Relaxed structures: Mg2Cd4S5Se

In Mg2Cd4S5Se, one Mg atom in 6 (next to 1 S and 3 Se) was replaced by Ag, In or Au. All runs used one cell of 36 atoms, in which the atoms and the lattice relaxed.

Mg2Cd4S5Se (P3m1), relaxed in PBE (VASP):
{"group": "P3m1", "cell": {"a": 4.183, "c": 20.343}, "sites": [["Cd", "1a", 0, 0, 0.1616], ["Cd", "1a", 0, 0, 0.4991], ["Cd", "1a", 0, 0, 0.8378], ["Cd", "1c", "2/3", "1/3", 0.3301], ["Mg", "1c", "2/3", "1/3", 0.6738], ["Mg", "1c", "2/3", "1/3", 0.998], ["S", "1a", 0, 0, 0.288], ["S", "1a", 0, 0, 0.964], ["S", "1c", "2/3", "1/3", 0.1192], ["S", "1c", "2/3", "1/3", 0.4566], ["S", "1c", "2/3", "1/3", 0.795], ["Se", "1a", 0, 0, 0.6309]]}

Ag substituting for Mg (next to 1 S and 3 Se) in Mg2Cd4S5Se (P3m1), 1 in 6, spin-polarized, relaxed in PBE (VASP):
{"group": "P31m", "cell": {"a": 7.22, "c": 20.522}, "sites": [["Ag", "1a", 0, 0, 0.3235], ["Cd", "1a", 0, 0, 0.6701], ["Cd", "2b", "1/3", "2/3", 0.6711], ["Cd", "3c", 0, 0.6658, 0.5024], ["Cd", "3c", 0, 0.6674, 0.1602], ["Cd", "3c", 0, 0.6676, 0.8384], ["Mg", "1a", 0, 0, 0.0022], ["Mg", "2b", "1/3", "2/3", 0.0005], ["Mg", "2b", "1/3", "2/3", 0.324], ["S", "1a", 0, 0, 0.2008], ["S", "1a", 0, 0, 0.5447], ["S", "1a", 0, 0, 0.8816], ["S", "2b", "1/3", "2/3", 0.2044], ["S", "2b", "1/3", "2/3", 0.5456], ["S", "2b", "1/3", "2/3", 0.8804], ["S", "3c", 0, 0.6652, 0.0349], ["S", "3c", 0, 0.6673, 0.713], ["Se", "3c", 0, 0.6643, 0.3721]]}

In substituting for Mg (next to 1 S and 3 Se) in Mg2Cd4S5Se (P3m1), 1 in 6, spin-polarized, relaxed in PBE (VASP):
{"group": "P31m", "cell": {"a": 7.27, "c": 20.542}, "sites": [["Cd", "1a", 0, 0, 0.6704], ["Cd", "2b", "1/3", "2/3", 0.673], ["Cd", "3c", 0, 0.6608, 0.1582], ["Cd", "3c", 0, 0.6639, 0.5057], ["Cd", "3c", 0, 0.6686, 0.8385], ["In", "1a", 0, 0, 0.3243], ["Mg", "1a", 0, 0, 0.002], ["Mg", "2b", "1/3", "2/3", 0.3244], ["Mg", "2b", "1/3", "2/3", 0.9988], ["S", "1a", 0, 0, 0.1948], ["S", "1a", 0, 0, 0.5442], ["S", "1a", 0, 0, 0.8817], ["S", "2b", "1/3", "2/3", 0.2042], ["S", "2b", "1/3", "2/3", 0.5472], ["S", "2b", "1/3", "2/3", 0.8791], ["S", "3c", 0, 0.6639, 0.0334], ["S", "3c", 0, 0.6682, 0.7131], ["Se", "3c", 0, 0.6503, 0.3735]]}

Au substituting for Mg (next to 1 S and 3 Se) in Mg2Cd4S5Se (P3m1), 1 in 6, spin-polarized, relaxed in PBE (VASP):
{"group": "P31m", "cell": {"a": 7.214, "c": 20.532}, "sites": [["Au", "1a", 0, 0, 0.3192], ["Cd", "1a", 0, 0, 0.6705], ["Cd", "2b", "1/3", "2/3", 0.6707], ["Cd", "3c", 0, 0.6643, 0.1604], ["Cd", "3c", 0, 0.6669, 0.5025], ["Cd", "3c", 0, 0.6674, 0.8383], ["Mg", "1a", 0, 0, 0.0021], ["Mg", "2b", "1/3", "2/3", 0.0005], ["Mg", "2b", "1/3", "2/3", 0.3252], ["S", "1a", 0, 0, 0.1998], ["S", "1a", 0, 0, 0.5453], ["S", "1a", 0, 0, 0.8817], ["S", "2b", "1/3", "2/3", 0.2053], ["S", "2b", "1/3", "2/3", 0.5454], ["S", "2b", "1/3", "2/3", 0.8806], ["S", "3c", 0, 0.6652, 0.0352], ["S", "3c", 0, 0.6669, 0.7131], ["Se", "3c", 0, 0.67, 0.3719]]}
